Computed properties of Ta3InC (Pm-3m)

Ta3InC was modelled from Ti3InC (Pm-3m) by replacing Ti by Ta.

Structure relaxed by PBEsol in the program VASP. Relaxed separately: the machine-learned potential PET-OMAD-S and LDA (GPAW).

Computing times, on virtual CPUs of a shared Intel Xeon server
Method | k-points | One run
PBEsol (VASP) | 9×9×9 | not given
LDA (GPAW) | 9×9×9 | 44 s on 2 CPUs
r2SCAN (GPAW) | 9×9×9 | 90 s on 2 CPUs
PET-OMAD-S | n/a | under 1 s on 1 CPU
One run is the wall time to compute the 5-atom cell from scratch, at fixed geometry with those k-points, plus any analysis of its bands, orbitals and charges, which differs between methods.

A machine-learned potential finds that this structure, once disturbed, distorts and gains at least 63 meV per atom. The formation energy's elemental references include diamond-cubic C. The density of states is a broadened average over interpolated bands, and can be 20% or more from the value at the Fermi level itself.

Property | Method and value
Formation energy (eV/atom) | PBEsol gives −0.044, LDA gives −0.072
Volume per atom (Å³) | PBEsol gives 15.97, PET-OMAD-S gives 15.81, LDA gives 15.57
Bulk modulus (GPa) | PBEsol gives 214, PET-OMAD-S gives 202, LDA gives 224
Density of states at E_F (states/eV per atom) | PBEsol gives 1.35, LDA gives 1.32
Shear modulus (GPa) | PBEsol gives 9, PET-OMAD-S gives 57, LDA gives 21
Debye temperature from elasticity (K) | PBEsol gives 106, PET-OMAD-S gives 270, LDA gives 164
Highest phonon at Γ (cm⁻¹) | PBEsol gives 663, PET-OMAD-S gives 705, LDA gives 671

It has no band gap in PBEsol, and the states at the Fermi level are mainly Ta d.

At 0 K, PBEsol finds no imaginary vibration at the zone centre.

The crystal is cubic (Pm-3m). Its primitive cell in extended XYZ format, in Å:
5
Lattice="4.3061 0 0 0 4.3061 0 0 0 4.3061" pbc="T T T"
C 2.153 2.153 2.153
Ta 2.153 2.153 0
Ta 2.153 0 2.153
Ta 0 2.153 2.153
In 0 0 0